Relaxed structures: NaY3SiS7

One point defect at a time was put into NaY3SiS7: Na interstitial; Si interstitial. The perfect cell has 24 atoms. Its lattice was held, and the atoms relaxed.

NaY3SiS7 (P63), relaxed in HSE06 (VASP):
{"group": "P6_3", "cell": {"a": 9.934, "c": 5.688}, "sites": [["Na", "2a", 0, 0, 0.0159], ["S", "2b", "1/3", "2/3", 0.0148], ["S", "6c", 0.0959, 0.2623, 0.2635], ["S", "6c", 0.1094, 0.5869, 0.5345], ["Si", "2b", "1/3", "2/3", 0.3839], ["Y", "6c", 0.1298, 0.3619, 0.7954]]}

NaY3SiS7 (P63), relaxed in PBEsol (GPAW):
{"group": "P6_3", "cell": {"a": 9.84, "c": 5.63}, "sites": [["Na", "2a", 0, 0, 0.4794], ["S", "2b", "1/3", "2/3", 0.995], ["S", "6c", 0.0956, 0.8312, 0.7311], ["S", "6c", 0.1058, 0.5198, 0.4664], ["Si", "2b", "1/3", "2/3", 0.62], ["Y", "6c", 0.1291, 0.7672, 0.2061]]}

NaY3SiS7 (P63), relaxed in r2SCAN (VASP):
{"group": "P6_3", "cell": {"a": 9.961, "c": 5.708}, "sites": [["Na", "2a", 0, 0, 0.4844], ["S", "2b", "1/3", "2/3", 0.9837], ["S", "6c", 0.0958, 0.8348, 0.7374], ["S", "6c", 0.1092, 0.523, 0.4658], ["Si", "2b", "1/3", "2/3", 0.6154], ["Y", "6c", 0.1301, 0.7682, 0.2041]]}

A neutral Na interstitial in NaY3SiS7 (P63), 24-atom cell, spin-polarized, relaxed in HSE06 (VASP):
25
Lattice="0 0 5.6881 9.9336 0 0 4.9668 8.6027 0" pbc="T T T"
Na 9.88 0.014 0.126
S 4.946 2.831 0.131
S 8.197 5.144 0.2
S 10.405 7.65 0.156
S 11.532 4.452 0.278
Y 7.962 7.959 1.173
S 5.347 6.348 1.54
S 7.782 0.791 1.565
S 1.643 1.562 1.564
Y 9.407 3.074 1.669
Y 12.53 6.586 1.727
Si 4.886 2.826 2.223
Na 9.932 0.003 2.97
S 10.218 5.599 2.982
Na 7.709 5.693 2.952
S 4.575 0.906 3.05
S 6.705 3.433 3.136
S 3.417 4.093 3.069
S 7.011 7.791 4.339
S 9.49 2.259 4.414
S 13.148 7.154 4.379
Y 6.959 1.055 4.548
Y 2.394 1.992 4.586
Y 5.261 5.421 4.694
Si 10.099 5.698 5.068

A neutral Na interstitial in NaY3SiS7 (P63), 24-atom cell, spin-polarized, relaxed in PBEsol (GPAW) (doubtful):
25
Lattice="0 0 5.63 9.8404 0 0 4.9202 8.5221 0" pbc="T T T"
Na 9.806 0.018 0.139
S 4.869 2.76 0.055
S 8.07 5.105 0.199
S 10.277 7.628 0.183
S 11.426 4.391 0.261
Y 7.865 7.813 1.288
S 1.671 1.554 1.537
S 7.704 0.779 1.563
Y 9.292 3.045 1.616
S 5.373 6.278 1.582
Y 12.451 6.531 1.659
Si 4.818 2.788 2.157
S 10.13 5.596 2.888
Na 0.001 0.001 2.965
S 4.515 0.865 3.016
S 3.362 4.099 3.003
S 6.652 3.364 3.08
Na 7.659 5.592 3.059
S 7.017 7.786 4.336
Y 2.319 2.037 4.445
S 9.393 2.271 4.364
S 13.021 7.062 4.379
Y 6.894 1.009 4.467
Y 5.214 5.351 4.664
Si 10 5.674 4.996

A neutral Na interstitial in NaY3SiS7 (P63), 24-atom cell, spin-polarized, relaxed in r2SCAN (VASP):
25
Lattice="0 0 5.7081 9.961 0 0 4.9805 8.6264 0" pbc="T T T"
Na 9.913 0.014 0.117
S 4.967 2.837 0.145
S 8.209 5.148 0.199
S 10.432 7.667 0.158
S 11.559 4.47 0.273
Y 7.987 7.982 1.181
S 5.361 6.378 1.545
S 7.816 0.788 1.565
S 1.64 1.56 1.57
Y 9.427 3.083 1.683
Y 12.563 6.602 1.739
Si 4.909 2.831 2.24
Na 7.702 5.721 2.942
Na 0.002 0 2.969
S 10.223 5.629 2.998
S 4.598 0.904 3.06
S 6.732 3.445 3.15
S 3.433 4.101 3.081
S 9.524 2.251 4.423
S 13.198 7.18 4.39
S 7.027 7.814 4.355
Y 6.985 1.055 4.568
Y 2.399 2 4.599
Y 5.283 5.434 4.723
Si 10.114 5.714 5.087

A neutral Si interstitial in NaY3SiS7 (P63), 24-atom cell, relaxed in HSE06 (VASP):
25
Lattice="0 0 5.6881 9.9336 0 0 4.9668 8.6027 0" pbc="T T T"
S 4.958 2.597 0.065
S 8.273 5.096 0.135
Na 5.075 8.582 0.083
S 11.66 4.579 0.151
S 10.354 7.712 0.163
S 7.924 0.834 1.481
S 1.797 1.467 1.523
S 5.3 6.397 1.548
Y 9.546 3.121 1.607
Y 8.053 7.52 1.679
Y 12.391 6.77 1.773
Si 5.018 2.745 2.16
S 6.898 3.448 2.833
S 3.464 4.005 2.876
S 10.097 5.73 2.901
Na 0.106 0.008 2.992
S 4.749 0.875 3.051
Si 6.695 5.737 3.353
S 13.105 7.3 4.334
S 9.621 2.304 4.356
S 7.274 8.007 4.433
Y 7.073 1.162 4.53
Y 2.436 1.99 4.463
Y 4.584 5.169 5.048
Si 10.085 5.784 5.001

A neutral Si interstitial in NaY3SiS7 (P63), 24-atom cell, relaxed in PBEsol (GPAW):
25
Lattice="0 0 5.63 9.8404 0 0 4.9202 8.5221 0" pbc="T T T"
S 4.907 2.529 0.021
S 11.553 4.503 0.139
S 8.134 5.056 0.095
Na 5.022 8.493 0.097
S 10.264 7.662 0.154
S 7.827 0.823 1.489
S 1.784 1.468 1.52
Y 9.435 3.091 1.567
S 5.31 6.323 1.556
Y 7.972 7.467 1.645
Y 12.301 6.685 1.741
Si 4.981 2.738 2.125
S 6.87 3.431 2.827
S 3.412 4.018 2.824
S 9.983 5.669 2.802
S 4.677 0.856 3.02
Na 5.025 8.52 2.98
Si 6.698 5.71 3.44
S 9.52 2.294 4.328
S 12.967 7.205 4.31
Y 2.404 2.003 4.391
S 7.238 7.932 4.413
Y 7.001 1.137 4.457
Si 9.986 5.729 4.916
Y 4.529 5.096 5.041

A neutral Si interstitial in NaY3SiS7 (P63), 24-atom cell, relaxed in r2SCAN (VASP):
25
Lattice="0 0 5.7081 9.961 0 0 4.9805 8.6264 0" pbc="T T T"
S 4.977 2.602 0.076
S 8.294 5.102 0.137
Na 5.084 8.611 0.082
S 11.694 4.59 0.151
S 10.382 7.727 0.159
S 7.957 0.833 1.483
S 1.794 1.461 1.523
S 5.321 6.429 1.545
Y 9.571 3.13 1.622
Y 8.077 7.547 1.678
Y 12.427 6.785 1.781
Si 5.031 2.752 2.174
S 6.906 3.47 2.856
S 3.47 4.014 2.887
S 10.125 5.742 2.921
Na 0.104 0.01 2.998
S 4.767 0.874 3.058
Si 6.695 5.777 3.35
S 13.159 7.326 4.343
S 9.652 2.299 4.367
S 7.277 8.026 4.445
Y 7.094 1.164 4.548
Y 2.445 1.995 4.484
Si 10.111 5.792 5.023
Y 4.606 5.179 5.065
